Orthorhombic La2Ag3AuSi4 from first principles

This crystal was modelled from LaAg2Si2 (I4/mmm) by replacing 25% of the Ag by Au in an ordered pattern.

How was it computed?
We optimised the atoms and lattice with plane-wave r2SCAN, keeping the symmetry. For comparison we relaxed it with PBEsol and the machine-learned potential PET-OMat-S.

Computing times, on virtual CPUs of a shared AMD EPYC server
Method | k-points | One run
r2SCAN | 7×6×7 | 1.9 min on 1 CPU
PBEsol | 7×6×7 | 1.7 min on 1 CPU
PET-OMat-S | n/a | under 1 s on 1 CPU
One run is the wall time to compute the 10-atom cell from scratch, at fixed geometry with those k-points, plus any analysis of its bands, orbitals and charges, which differs between methods.

The density of states is a broadened average over interpolated bands, and can be 20% or more from the value at the Fermi level itself.

Where are the atoms?
The crystal is orthorhombic (C222). Its primitive cell in extended XYZ format, in Å:
10
Lattice="4.3295 4.3295 0 4.3112 -4.3112 0 -2.1647 -2.1647 -5.2747" pbc="T T T"
Si 2.172 2.147 -1.173
Si 2.148 -2.138 -1.173
Si 4.303 0.017 -4.102
Si 0.018 -0.008 -4.102
Au 2.16 0.005 -2.637
Ag 2.151 -4.316 -2.637
Ag -0.005 -2.16 -2.637
Ag 4.316 -2.151 -2.637
La 0 0 0
La 4.32 0.01 0

What does the calculation predict?
Property | r2SCAN | PBEsol | PET-OMat-S
Formation energy (eV/atom) | −0.549 | −0.588 | −0.537
Volume per atom (Å³) | 19.69 | 19.05 | 19.83
Bulk modulus (GPa) | n/a | 111 | 96
Density of states within 0.4 eV of E_F (states/eV per atom) | 0.24 | 0.26 | n/a
Shear modulus (GPa) | n/a | 62 | 52
Debye temperature from elasticity (K) | n/a | 347 | 319

It has no band gap in r2SCAN, and the states at the Fermi level are mainly Si p and La d.

What is known of its stability?
At 0 K, r2SCAN finds no imaginary vibration at the zone centre. Its r2SCAN energy of mixing from LaAg2Si2 and LaAu2Si2 in the I4/mmm structure is −6 meV/atom.